Relaxed structures: Cd3HgS4

In Cd3HgS4, every S atom was replaced by Se or Te. Each began in the structure of Cd3HgS4, and the atoms and the lattice relaxed within its symmetry.

Cd3HgS4 (R3m), relaxed in HSE06 (VASP):
{"group": "R3m", "cell": {"a": 4.173, "c": 40.87}, "sites": [["Cd", "3a", 0, 0, 0.2501], ["Cd", "3a", 0, 0, 0.5003], ["Cd", "3a", 0, 0, 0.9999], ["Hg", "3a", 0, 0, 0.7498], ["S", "3a", 0, 0, 0.1876], ["S", "3a", 0, 0, 0.4378], ["S", "3a", 0, 0, 0.6871], ["S", "3a", 0, 0, 0.9374]]}

Cd3HgSe4 (R3m), relaxed in HSE06 (VASP):
{"group": "R3m", "cell": {"a": 4.354, "c": 42.626}, "sites": [["Cd", "3a", 0, 0, 0], ["Cd", "3a", 0, 0, 0.4997], ["Cd", "3a", 0, 0, 0.7499], ["Hg", "3a", 0, 0, 0.2501], ["Se", "3a", 0, 0, 0.0626], ["Se", "3a", 0, 0, 0.3129], ["Se", "3a", 0, 0, 0.5622], ["Se", "3a", 0, 0, 0.8124]]}

Cd3HgTe4 (R3m), relaxed in HSE06 (VASP):
{"group": "R3m", "cell": {"a": 4.642, "c": 45.446}, "sites": [["Cd", "3a", 0, 0, 0.0001], ["Cd", "3a", 0, 0, 0.25], ["Cd", "3a", 0, 0, 0.5], ["Hg", "3a", 0, 0, 0.75], ["Te", "3a", 0, 0, 0.1874], ["Te", "3a", 0, 0, 0.4374], ["Te", "3a", 0, 0, 0.6875], ["Te", "3a", 0, 0, 0.9375]]}

Cd3HgSe4 (R3m), held on the lattice of Cd3HgS4, relaxed in HSE06 (VASP):
{"group": "R3m", "cell": {"a": 4.173, "c": 40.87}, "sites": [["Cd", "3a", 0, 0, 0.2501], ["Cd", "3a", 0, 0, 0.5004], ["Cd", "3a", 0, 0, 0.9999], ["Hg", "3a", 0, 0, 0.7498], ["Se", "3a", 0, 0, 0.1876], ["Se", "3a", 0, 0, 0.4379], ["Se", "3a", 0, 0, 0.687], ["Se", "3a", 0, 0, 0.9374]]}

Cd3HgSe4 (R3m), held on the lattice of Cd3HgS4, relaxed in PBEsol (VASP):
{"group": "R3m", "cell": {"a": 4.137, "c": 40.461}, "sites": [["Cd", "3a", 0, 0, 0.0002], ["Cd", "3a", 0, 0, 0.4994], ["Cd", "3a", 0, 0, 0.7499], ["Hg", "3a", 0, 0, 0.2503], ["Se", "3a", 0, 0, 0.0627], ["Se", "3a", 0, 0, 0.3132], ["Se", "3a", 0, 0, 0.5618], ["Se", "3a", 0, 0, 0.8124]]}
